Relaxed structures: Ga2S3

In Ga2S3, one S atom in 18 (site 3 of 3) was replaced by C, Ge or I. All runs used one cell of 30 atoms, in which the atoms and the lattice relaxed.

C substituting for S (site 3 of 3) in Ga2S3 (P61), 1 in 18, spin-polarized, relaxed in r2SCAN:
30
Lattice="6.4527 -0.0021 -0.0063 -3.2281 5.6188 -0.0061 -0.0175 -0.0298 18.0715" pbc="T T T"
Ga -1.043 1.866 0.001
S 4.219 0.005 0.688
S 4.214 3.747 0.652
S 1.024 1.887 0.765
Ga 4.324 0.036 3.017
Ga 4.278 3.577 2.965
S 2.091 3.687 3.709
S -1.132 5.545 3.674
S 5.326 1.832 3.804
Ga 2.128 3.791 6.036
Ga -0.947 5.534 5.989
S 1.119 1.807 6.708
S -2.123 3.686 6.729
S 1.083 5.554 6.842
Ga 1.225 1.94 9.028
Ga 4.274 3.752 9.046
S -0.999 1.86 9.701
S 2.214 -0.005 9.769
S 2.243 3.696 9.906
Ga -1.163 2.034 12.031
Ga -1.215 5.549 12.098
C -1.778 3.774 12.552
S 4.298 0.06 12.698
S 1.062 1.91 12.755
Ga 4.135 0.044 14.989
Ga 1.053 1.775 15.057
S 5.297 1.898 15.74
S 2.086 3.769 15.691
S -1.154 5.571 15.767
Ga 1.98 3.649 18.004

C substituting for S (site 3 of 3) in Ga2S3 (P61), 1 in 18, spin-polarized, relaxed in PBEsol:
30
Lattice="6.3805 -0.0021 -0.0113 -3.192 5.5621 -0.007 -0.0316 -0.0407 17.9369" pbc="T T T"
Ga -1.036 1.846 0.004
S 4.192 3.756 0.641
S 4.111 0.008 0.664
S 1.036 1.826 0.763
Ga 4.229 3.545 2.949
Ga 4.269 0.034 2.992
S -1.152 5.534 3.644
S 2.031 3.603 3.662
S 5.308 1.812 3.783
Ga 2.103 3.751 5.988
Ga -0.941 5.484 5.955
S 1.052 1.789 6.656
S -2.074 3.598 6.664
S 1.093 5.533 6.804
Ga 1.211 1.918 8.972
Ga -2.145 3.714 8.988
S -1.012 1.788 9.621
S 2.253 -0.009 9.682
S 2.208 3.689 9.856
Ga -1.174 1.998 11.948
Ga -1.218 5.493 12.008
C -1.818 3.73 12.444
S 4.264 0.002 12.593
S 1.064 1.935 12.642
Ga 4.076 0.022 14.88
Ga 1.022 1.747 14.942
S 5.194 1.911 15.605
S 2.097 3.717 15.57
S -1.189 5.451 15.63
Ga 1.947 3.602 17.876

C substituting for S (site 3 of 3) in Ga2S3 (P61), 1 in 18, spin-polarized, relaxed in r2SCAN+rVV10:
30
Lattice="6.3815 -0.0014 -0.007 -3.192 5.5668 -0.0066 -0.0194 -0.0325 17.9845" pbc="T T T"
Ga -1.024 1.848 0
S 4.146 0.004 0.675
S 4.2 3.745 0.65
S 1.045 1.835 0.754
Ga 4.278 0.04 3
Ga 4.24 3.554 2.956
S 2.052 3.627 3.683
S -1.136 5.532 3.657
S 5.312 1.819 3.781
Ga 2.101 3.759 6.006
Ga -0.942 5.497 5.966
S 1.064 1.797 6.68
S -2.082 3.626 6.688
S 1.091 5.542 6.805
Ga 1.2 1.923 8.994
Ga 4.224 3.718 9.001
S 2.221 -0.006 9.719
S -1.016 1.812 9.661
S 2.194 3.698 9.856
Ga -1.171 2.004 11.985
Ga -1.214 5.492 12.042
C -1.816 3.733 12.503
S 4.264 0.014 12.637
S 1.063 1.922 12.686
Ga 4.093 0.023 14.921
Ga 1.043 1.752 14.982
S 2.105 3.723 15.614
S 5.221 1.9 15.656
S -1.163 5.475 15.679
Ga 1.975 3.611 17.92

Ge substituting for S (site 3 of 3) in Ga2S3 (P61), 1 in 18, relaxed in r2SCAN:
30
Lattice="6.4956 -0.0204 -0.1046 -3.2655 5.6854 -0.0161 -0.2944 -0.2216 18.0158" pbc="T T T"
S 4.196 3.713 0.553
S 0.968 5.651 0.607
S 0.974 1.89 0.76
Ga 4.361 0.029 2.936
Ga 4.307 3.582 2.859
S 2.113 3.745 3.611
S -1.123 5.581 3.633
S 5.324 1.838 3.751
Ga 2.174 3.842 5.918
Ga 2.367 -0.071 5.958
S 1.253 1.853 6.688
S -2.108 3.776 6.674
S 1.13 5.561 6.81
Ga 1.305 1.931 9.026
Ga -2.023 3.815 8.97
S -0.914 1.896 9.58
S 2.318 0.014 9.711
S 2.475 3.701 9.943
Ga 4.986 1.862 11.846
Ga -1.571 5.374 11.996
Ge 3.282 3.562 12.344
S 0.701 5.438 12.573
S 0.694 1.763 12.669
Ga 0.557 5.441 14.832
Ga 0.724 1.548 14.941
S 5.005 1.622 15.576
S 1.724 3.551 15.615
S -1.527 5.374 15.597
Ga 5.111 1.608 17.893
Ga 1.653 3.447 17.908

Ge substituting for S (site 3 of 3) in Ga2S3 (P61), 1 in 18, relaxed in PBEsol:
30
Lattice="6.424 -0.0193 -0.0974 -3.2288 5.6264 -0.022 -0.2739 -0.2283 17.8595" pbc="T T T"
S 4.187 3.723 0.541
S 0.908 5.595 0.579
S 1 1.826 0.748
Ga 4.267 3.552 2.845
Ga 4.313 0.025 2.917
S 2.06 3.656 3.562
S -1.136 5.568 3.599
S -1.106 1.838 3.823
Ga 2.337 -0.067 5.929
Ga 2.153 3.796 5.87
S 1.184 1.833 6.639
S -2.058 3.68 6.603
S 4.374 -0.088 6.788
Ga -1.996 3.771 8.906
Ga 1.291 1.909 8.975
S -0.933 1.823 9.504
S 2.356 0.009 9.625
S 2.429 3.7 9.891
Ga 4.92 1.858 11.764
Ga -1.549 5.311 11.898
Ge 3.188 3.541 12.286
S 0.745 5.343 12.435
S 0.729 1.795 12.533
Ga 0.585 5.361 14.693
Ga 0.742 1.523 14.799
S 4.952 1.633 15.424
S -1.52 5.244 15.405
S 1.791 3.5 15.463
Ga 5.079 1.582 17.742
Ga 1.67 3.404 17.756

Ge substituting for S (site 3 of 3) in Ga2S3 (P61), 1 in 18, relaxed in r2SCAN+rVV10:
30
Lattice="6.4396 -0.0176 -0.1025 -3.2351 5.6253 -0.0137 -0.2876 -0.2095 17.9172" pbc="T T T"
S 4.184 3.713 0.55
S 0.929 5.596 0.596
S 0.991 1.832 0.745
Ga 4.32 0.037 2.921
Ga 4.278 3.563 2.851
S 2.079 3.681 3.584
S -1.13 5.566 3.619
S -1.117 1.846 3.826
Ga 2.334 -0.057 5.937
Ga 2.149 3.807 5.887
S -2.081 3.708 6.635
S 1.194 1.844 6.661
S 4.371 -0.081 6.785
Ga -2.019 3.769 8.931
Ga 1.283 1.918 8.994
S -0.933 1.838 9.536
S 2.328 0.012 9.648
S 2.431 3.692 9.914
Ga 4.942 1.847 11.789
Ga -1.545 5.33 11.929
Ge 3.259 3.545 12.319
S 0.721 5.369 12.499
S 0.708 1.78 12.59
Ga 0.57 5.382 14.754
Ga 0.728 1.536 14.856
S 4.956 1.641 15.479
S 1.758 3.516 15.53
S -1.52 5.282 15.494
Ga 5.075 1.607 17.794
Ga 1.656 3.421 17.817

I substituting for S (site 3 of 3) in Ga2S3 (P61), 1 in 18, relaxed in r2SCAN:
30
Lattice="6.5628 0.0151 -0.0736 -3.2685 5.6815 -0.0363 -0.2044 -0.2352 18.4062" pbc="T T T"
Ga 5.468 1.828 -0.053
Ga 1.97 3.646 -0.04
S 4.219 3.694 0.603
S 1.028 5.648 0.661
S 0.943 1.915 0.861
Ga 4.355 3.587 2.918
Ga 4.392 0.022 3.014
S -1.113 5.541 3.638
S 2.167 3.758 3.687
S 5.34 1.838 3.834
Ga -0.903 5.592 5.942
Ga 2.208 3.858 6.004
S 1.261 1.834 6.69
S -2.141 3.805 6.745
S 1.102 5.568 6.852
Ga 1.309 2.033 9.002
Ga -2.164 3.838 9.058
S -0.906 1.993 9.601
S 2.356 3.786 9.844
S 2.207 0.046 9.929
Ga 5.332 1.519 11.89
Ga 2.024 -0.018 12.235
S 0.842 5.365 13.024
S 0.911 1.787 13.057
I 4.043 3.635 13.084
Ga 0.634 5.433 15.314
Ga 0.825 1.54 15.376
S 5.172 1.596 16.027
S 1.801 3.546 16.058
S 1.891 -0.176 16.26

I substituting for S (site 3 of 3) in Ga2S3 (P61), 1 in 18, relaxed in PBEsol:
30
Lattice="6.5322 0.0007 -0.0252 -3.2655 5.6184 -0.0048 -0.0707 -0.0555 18.1326" pbc="T T T"
Ga -1.07 1.839 -0.002
Ga 1.981 3.638 0.002
S 4.232 3.72 0.627
S 0.98 5.616 0.68
S 0.963 1.881 0.87
Ga 4.343 3.559 2.937
Ga 4.387 0.026 3.001
S -1.124 5.526 3.634
S 2.137 3.674 3.666
S 5.35 1.82 3.855
Ga -0.92 5.5 5.938
Ga 2.184 3.786 5.983
S 1.166 1.78 6.608
S -2.137 3.668 6.686
S 1.09 5.499 6.854
Ga 1.243 1.951 8.91
Ga -2.2 3.735 9.003
S -0.969 1.856 9.581
S 2.238 0.004 9.728
S 2.281 3.683 9.821
Ga 2.155 0.149 12.041
Ga -1.051 1.856 11.987
S 1.184 2.059 12.838
S 1.031 5.506 12.781
I 3.983 3.88 13.017
Ga 4.106 -0.005 15.086
Ga 1.042 1.744 15.133
S 5.343 1.844 15.774
S 2.016 3.742 15.834
S 2.101 0.018 16.012

I substituting for S (site 3 of 3) in Ga2S3 (P61), 1 in 18, relaxed in r2SCAN+rVV10:
30
Lattice="6.4876 0.0132 -0.0739 -3.2327 5.6084 -0.0499 -0.2035 -0.2774 18.3438" pbc="T T T"
Ga 5.402 1.797 -0.052
Ga 1.959 3.588 -0.041
S 4.196 3.683 0.6
S 0.969 5.567 0.641
S 0.961 1.835 0.842
Ga 4.307 3.556 2.91
Ga 4.337 0.026 3.006
S -1.127 5.526 3.619
S 2.115 3.677 3.661
S 5.334 1.823 3.803
Ga 2.327 -0.063 5.967
Ga 2.173 3.822 5.977
S 1.192 1.829 6.681
S -2.102 3.729 6.703
S 4.339 -0.045 6.854
Ga 1.286 2.025 8.99
Ga -2.14 3.807 9.013
S -0.923 1.947 9.572
S 2.3 3.815 9.79
S 2.237 0.056 9.89
Ga 5.28 1.38 11.83
Ga 2.016 -0.086 12.189
S 0.901 1.711 13.011
I 3.991 3.484 12.993
S 0.855 5.186 12.977
Ga 0.803 1.448 15.326
Ga 0.621 5.283 15.261
S 5.08 1.547 15.968
S 1.823 3.429 15.998
S -1.402 5.31 16.139
